Relaxed structures: GaAs

The amount of Si in strained GaAs was varied, by putting it in place of one Ga atom in cells of 54, 32 and 16 atoms. In each cell the atoms and the lattice normal to the strained plane relaxed.

Si substituting for Ga in GaAs (I-4m2), under -2% of biaxial strain in the (001) plane, 3.7% Si, relaxed in PBE (GPAW):
{"group": "I-4m2", "cell": {"a": 11.991, "c": 17.659}, "sites": [["As", "2d", 0, 0.5, 0.75], ["As", "4f", 0, 0.5, 0.0833], ["As", "8h", 0.1665, 0.3335, 0.25], ["As", "8i", 0, 0.163, 0.0811], ["As", "8i", 0, 0.1664, 0.7496], ["As", "8i", 0, 0.1668, 0.4166], ["As", "16j", 0.1661, 0.3326, 0.5835], ["Ga", "4e", 0, 0, 0.3338], ["Ga", "8g", 0.1662, 0.1662, 0.5], ["Ga", "8i", 0, 0.3333, 0.3334], ["Ga", "8i", 0, 0.3334, 0.667], ["Ga", "8i", 0, 0.3337, 0.9984], ["Ga", "16j", 0.1656, 0.1679, 0.8332], ["Si", "2a", 0, 0, 0]]}

Si substituting for Ga in GaAs (I-4m2), under -2% of biaxial strain in the (001) plane, 6.25% Si, relaxed in PBE (GPAW):
{"group": "I-42m", "cell": {"a": 11.305, "c": 11.794}, "sites": [["As", "8i", 0.122, 0.122, 0.1219], ["As", "8i", 0.1261, 0.1261, 0.6242], ["As", "16j", 0.1239, 0.374, 0.3739], ["Ga", "2b", 0, 0, 0.5], ["Ga", "4c", 0, 0.5, 0], ["Ga", "8i", 0.2494, 0.2494, 0.9973], ["Ga", "16j", 0.0026, 0.2494, 0.7506], ["Si", "2a", 0, 0, 0]]}

Si substituting for Ga in GaAs (I-4m2), under -2% of biaxial strain in the (001) plane, 12.5% Si, relaxed in PBE (GPAW):
{"group": "I-4m2", "cell": {"a": 7.994, "c": 11.817}, "sites": [["As", "8i", 0, 0.2474, 0.1229], ["As", "8i", 0, 0.2486, 0.6252], ["Ga", "2b", 0, 0, 0.5], ["Ga", "4f", 0, 0.5, 0.5036], ["Ga", "8h", 0.2481, 0.2519, 0.75], ["Si", "2a", 0, 0, 0]]}
